Relaxed structures: NaAs

In NaAs at 3 GPa, every Na atom was replaced by Li, K or Rb. Each began in the structure of NaAs, and the atoms and the lattice relaxed at 3 GPa within its symmetry.

NaAs (P212121), at 3 GPa, relaxed in PBEsol (GPAW):
{"group": "P2_12_12_1", "cell": {"a": 5.76, "b": 5.968, "c": 10.136}, "sites": [["As", "4a", 0.1163, 0.0329, 0.5377], ["As", "4a", 0.1569, 0.6632, 0.1344], ["Na", "4a", 0.1106, 0.5983, 0.4252], ["Na", "4a", 0.1589, 0.8191, 0.7857]]}

LiAs (P212121), at 3 GPa, relaxed in PBEsol (GPAW) (doubtful):
{"group": "P2_12_12_1", "cell": {"a": 5.175, "b": 5.893, "c": 8.685}, "sites": [["As", "4a", 0.1032, 0.6938, 0.1671], ["As", "4a", 0.1822, 0.0013, 0.5234], ["Li", "4a", 0.1008, 0.7677, 0.7767], ["Li", "4a", 0.1746, 0.5681, 0.4582]]}

KAs (P212121), at 3 GPa, relaxed in PBEsol (GPAW):
{"group": "P2_12_12_1", "cell": {"a": 6.213, "b": 6.292, "c": 11.069}, "sites": [["As", "4a", 0.0927, 0.057, 0.531], ["As", "4a", 0.1763, 0.6691, 0.1206], ["K", "4a", 0.0935, 0.6061, 0.416], ["K", "4a", 0.1741, 0.8321, 0.7797]]}

RbAs (P212121), at 3 GPa, relaxed in PBEsol (GPAW):
{"group": "P2_12_12_1", "cell": {"a": 6.346, "b": 6.574, "c": 11.436}, "sites": [["As", "4a", 0.0975, 0.0662, 0.5257], ["As", "4a", 0.1746, 0.6759, 0.1159], ["Rb", "4a", 0.0975, 0.6116, 0.4147], ["Rb", "4a", 0.171, 0.8184, 0.7733]]}
